Relaxed structures: ReAl6

In ReAl6, one Al atom in 24 (site 2 of 3) was replaced by Zn, Ga or Sn. All runs used one cell of 28 atoms, in which the atoms and the lattice relaxed.

ReAl6 (Cmcm), relaxed in PBE (VASP):
{"group": "Cmcm", "cell": {"a": 7.632, "b": 6.629, "c": 9.061}, "sites": [["Al", "8e", 0.1757, 0.5, 0], ["Al", "8f", 0, 0.1313, 0.6003], ["Al", "8g", 0.1801, 0.209, 0.25], ["Re", "4c", 0, 0.4555, 0.75]]}

Zn substituting for Al (site 2 of 3) in ReAl6 (Cmcm), 1 in 24, relaxed in PBE (VASP):
28
Lattice="0 6.6283 0.0053 -7.6336 0 0 3.8168 -3.307 9.0503" pbc="T T T"
Al -6.302 3.308 0.003
Al -1.331 3.308 0.003
Al 0 5.785 0.909
Al -3.817 2.481 0.951
Al -5.192 4.709 2.249
Al -2.441 4.709 2.249
Re -3.817 0.308 2.261
Al -6.254 1.399 2.287
Al -1.38 1.399 2.287
Re 0 3.625 2.268
Al 0 -0.847 3.605
Al -3.817 2.447 3.663
Al -5.141 -0.039 4.532
Al -2.493 -0.039 4.532
Al -1.342 3.333 4.535
Al 1.342 3.333 4.535
Al 0 0.866 5.439
Zn -3.817 4.127 5.436
Al -1.388 -1.388 6.775
Al 1.388 -1.388 6.775
Re -3.817 -0.268 6.803
Al -2.438 1.934 6.79
Al 2.438 1.934 6.79
Re 0 3.02 6.791
Al -3.817 -2.464 8.079
Al 0 0.86 8.136
Al -1.336 -3.292 9.047
Al 1.336 -3.292 9.047

Ga substituting for Al (site 2 of 3) in ReAl6 (Cmcm), 1 in 24, relaxed in PBE (VASP):
28
Lattice="0 6.6276 -0.0154 -7.6373 0 0 3.8187 -3.3348 9.0688" pbc="T T T"
Al -3.819 2.43 0.878
Al 0 5.748 0.885
Al -5.195 4.705 2.227
Al -2.442 4.705 2.227
Re -3.819 0.3 2.265
Al -6.262 1.385 2.263
Al -1.375 1.385 2.263
Re 0 3.609 2.261
Al 0 -0.864 3.617
Al -3.819 2.475 3.579
Al -5.155 -0.009 4.526
Al -2.482 -0.009 4.526
Al -1.338 3.309 4.53
Al 1.338 3.309 4.53
Al 0 0.853 5.444
Ga -3.819 4.084 5.462
Al -1.37 -1.396 6.809
Al 1.37 -1.396 6.809
Re -3.819 -0.318 6.789
Al -2.433 1.892 6.813
Al 2.433 1.892 6.813
Re 0 3.003 6.788
Al -3.819 -2.451 8.176
Al 0 0.865 8.165
Al -1.346 -3.327 9.067
Al 1.346 -3.327 9.067
Al -2.478 -0.026 9.06
Al 2.478 -0.026 9.06

Sn substituting for Al (site 2 of 3) in ReAl6 (Cmcm), 1 in 24, relaxed in PBE (VASP):
28
Lattice="0 6.6799 -0.002 -7.65 0 0 3.825 -3.3427 9.1201" pbc="T T T"
Al -6.293 3.396 0.013
Al -1.357 3.396 0.013
Al -3.825 2.325 0.71
Al 0 5.777 0.919
Al -6.281 1.382 2.22
Al -1.369 1.382 2.22
Re -3.825 0.288 2.255
Re 0 3.633 2.29
Al -5.213 4.759 2.272
Al -2.437 4.759 2.272
Al -3.825 2.52 3.38
Al 0 -0.893 3.674
Al -5.17 0.12 4.55
Al -2.48 0.12 4.55
Al -1.313 3.237 4.548
Al 1.313 3.237 4.548
Al 0 0.852 5.518
Sn -3.825 4.074 5.504
Re 0 3.05 6.842
Al -1.359 -1.372 6.89
Al 1.359 -1.372 6.89
Re -3.825 -0.274 6.852
Al -2.413 1.895 6.91
Al 2.413 1.895 6.91
Al 0 0.935 8.261
Al -3.825 -2.311 8.413
Al -1.362 3.296 9.114
Al 1.362 3.296 9.114
